Tetragonal MgZrRuIn from first principles

The starting structure is that of Sc2RuIn (P4/mmm), with Sc replaced by equal parts of Mg and Zr in one ordered arrangement.

How was it computed?
We optimised the atoms and lattice with plane-wave PBEsol in VASP, keeping the symmetry. For comparison we relaxed it with the machine-learned potential PET-MAD-S 1.6.

Computing times, on virtual CPUs of a shared server
Method | k-points | One run
PBEsol (VASP) | 12×12×6 | 80 s on 1 CPU
PET-MAD-S 1.6 | n/a | under 1 s on 1 CPU
One run is the wall time to compute the 4-atom cell from scratch, at fixed geometry with those k-points, plus any analysis of its bands, orbitals and charges, which differs between methods.

The density of states is a broadened average over interpolated bands, and can be 20% or more from the value at the Fermi level itself. The Fermi velocity is from interpolated bands, which at times puts it 10 to 20% too low.

Where are the atoms?
The crystal is tetragonal (P4mm). Its primitive cell in POSCAR format:
MgZrRuIn
1.0
2.3133 0 2.3133
2.3133 0 -2.3133
0 7.0077 0
Mg Zr Ru In
1 1 1 1
Direct
0.5 0.5 0.2182
0.5 0.5 0.7941
0 0 0.9945
0 0 0.4933

What does the calculation predict?
Property | Method and value
Formation energy (eV/atom) | PBEsol gives −0.310, PET-MAD-S 1.6 gives −0.367
Volume per atom (Å³) | PBEsol gives 18.75, PET-MAD-S 1.6 gives 19.16
Bulk modulus (GPa) | PET-MAD-S 1.6 gives 83
Density of states at E_F (states/eV per atom) | PBEsol gives 0.52
Highest phonon at Γ (cm⁻¹) | PBEsol gives 299, PET-MAD-S 1.6 gives 288
Mean Fermi velocity (10⁵ m/s) | PBEsol gives 4.2

It has no band gap in PBEsol, and the states at the Fermi level are mainly Zr d and Ru d. Local-orbital PBE in the program CP2K has no result, as it failed a test of convergence.

What is known of its stability?
At 0 K, PBEsol finds no imaginary vibration at the zone centre.